Relaxed structures: WSTe

One point defect at a time was put into strained WSTe: S vacancy; S-on-Te antisite; W vacancy (next to 6 Te). The perfect cell has 24 atoms. Its lattice was held, and the atoms relaxed.

WSTe (P-6m2), under -1.2% of biaxial strain in the (0001) plane, relaxed in PBE+D3(BJ) (VASP):
{"group": "P-6m2", "cell": {"a": 3.271, "c": 13.026}, "sites": [["S", "2g", 0, 0, 0.3821], ["Te", "2h", "1/3", "2/3", 0.1477], ["W", "1a", 0, 0, 0], ["W", "1d", "1/3", "2/3", 0.5]]}

A neutral S vacancy in WSTe (P-6m2), under -1.2% of biaxial strain in the (0001) plane, 24-atom cell, spin-polarized, relaxed in PBE+D3(BJ) (VASP):
{"group": "P3m1", "cell": {"a": 6.543, "c": 13.026}, "sites": [["S", "1b", "1/3", "2/3", 0.6161], ["S", "3d", 0.3315, 0.1657, 0.3825], ["S", "3d", 0.3385, 0.1692, 0.6167], ["Te", "1a", 0, 0, 0.1481], ["Te", "1a", 0, 0, 0.8528], ["Te", "3d", 0.0008, 0.5004, 0.1489], ["Te", "3d", 0.5, 0.0001, 0.852], ["W", "1a", 0, 0, 0.4997], ["W", "1b", "1/3", "2/3", 0.0001], ["W", "3d", 0.005, 0.5025, 0.4996], ["W", "3d", 0.3344, 0.1672, 0.0006]]}

A neutral S-on-Te antisite in WSTe (P-6m2), under -1.2% of biaxial strain in the (0001) plane, 24-atom cell, relaxed in PBE+D3(BJ) (VASP):
{"group": "P3m1", "cell": {"a": 6.543, "c": 13.026}, "sites": [["S", "1a", 0, 0, 0.8812], ["S", "1b", "1/3", "2/3", 0.3817], ["S", "1b", "1/3", "2/3", 0.6174], ["S", "3d", 0.3322, 0.1661, 0.6177], ["S", "3d", 0.3338, 0.1669, 0.3817], ["Te", "1a", 0, 0, 0.1497], ["Te", "3d", 0.5002, 0.0003, 0.8501], ["Te", "3d", 0.5005, 0.0011, 0.1444], ["W", "1a", 0, 0, 0.4993], ["W", "1b", "1/3", "2/3", 0.9977], ["W", "3d", 0.3261, 0.1631, 0.9973], ["W", "3d", 0.5001, 0.0001, 0.4998]]}

A neutral W vacancy (next to 6 Te) in WSTe (P-6m2), under -1.2% of biaxial strain in the (0001) plane, 24-atom cell, relaxed in PBE+D3(BJ) (VASP):
{"group": "P-6m2", "cell": {"a": 6.543, "c": 13.026}, "sites": [["S", "2h", "1/3", "2/3", 0.3823], ["S", "6n", 0.3338, 0.1669, 0.382], ["Te", "2g", 0, 0, 0.1526], ["Te", "6n", 0.0133, 0.5067, 0.1431], ["W", "1b", 0, 0, 0.5], ["W", "3j", 0.3173, 0.1586, 0], ["W", "3k", 0.5, 0, 0.5]]}
